KLaWO4 (I4mm)

KLaWO4 was modelled from KLaMoO4 (I4mm; itself made from Sr2RuO4 by substitution) by replacing Mo by W.

How was it computed?
The geometry is from PBE (VASP, 520 eV cutoff) under symmetry constraints. Values from the machine-learned potential MACE-MPA-0 follow a separate relaxation.

Computing times, on virtual CPUs of a shared server
Method | k-points | One run
PBE (VASP) | 9×9×9 | 2.1 min on 2 CPUs
rSCAN (VASP) | 9×9×9 | 2 min on 6 CPUs
MACE-MPA-0 | n/a | under 1 s on 1 CPU
One run is the wall time to compute the 7-atom cell from scratch, at fixed geometry with those k-points, plus any analysis of its bands, orbitals and charges, which differs between methods.

A machine-learned potential finds that this structure, once disturbed, distorts and gains at least 27 meV per atom. The density of states is a broadened average over interpolated bands, and can be 20% or more from the value at the Fermi level itself.

What does the calculation predict?
Formation energy (eV/atom): PBE gives −2.315
Volume per atom (Å³): PBE gives 14.31, MACE-MPA-0 gives 14.92
Density of states at E_F (states/eV per atom): PBE gives 0.41

It has no band gap in PBE, and the states at the Fermi level are mainly W d.

What is known of its stability?
At 0 K, MACE-MPA-0 finds it unstable, with imaginary vibration at the zone centre (down to 74i cm⁻¹).

Where are the atoms?
data_KLaWO4
_symmetry_space_group_name_H-M 'I4mm'
_symmetry_Int_Tables_number 107
_cell_length_a 3.957
_cell_length_b 3.957
_cell_length_c 12.797
_cell_angle_alpha 90
_cell_angle_beta 90
_cell_angle_gamma 90
loop_
_atom_site_label
_atom_site_fract_x
_atom_site_fract_y
_atom_site_fract_z
O1 0 0 0.1691
O2 0 0 0.8411
O3 0 0.5 0.4977
K1 0 0 0.6466
W1 0 0 0.0034
La1 0 0 0.3445